Relaxed structures: MoO3

Sheets with different numbers of (001) layers were taken from layered MoO3, stacked as in the bulk. Each sheet stands free in vacuum, and its atoms and in-plane lattice relaxed.

A sheet of MoO3 (P21/m), 1 layer, relaxed in LDA (SIESTA):
8
Lattice="3.6756 0 0 0 3.7964 0 0 0 19.2702" pbc="T T F"
O 0.919 2.821 6.517
Mo 0.919 2.93 8.194
O 0.919 0.9 8.452
O 2.757 2.703 8.723
O 0.919 2.729 10.547
O 2.757 0.736 10.818
Mo 2.757 2.501 11.076
O 2.757 2.611 12.753

A sheet of MoO3 (P21/m), 2 layers, relaxed in LDA (SIESTA):
16
Lattice="3.6781 0 0 0 3.8049 0 0 0 26.3359" pbc="T T F"
O 0.92 2.819 6.654
Mo 0.92 2.935 8.331
O 0.92 0.895 8.582
O 2.759 2.702 8.86
O 0.92 2.726 10.675
O 2.759 0.729 10.949
Mo 2.759 2.489 11.203
O 2.759 2.603 12.885
O 0.92 0.675 13.451
Mo 0.92 0.789 15.133
O 0.92 2.549 15.387
O 2.759 0.553 15.661
O 0.92 0.576 17.476
O 2.759 2.383 17.754
Mo 2.759 0.343 18.005
O 2.759 0.459 19.682
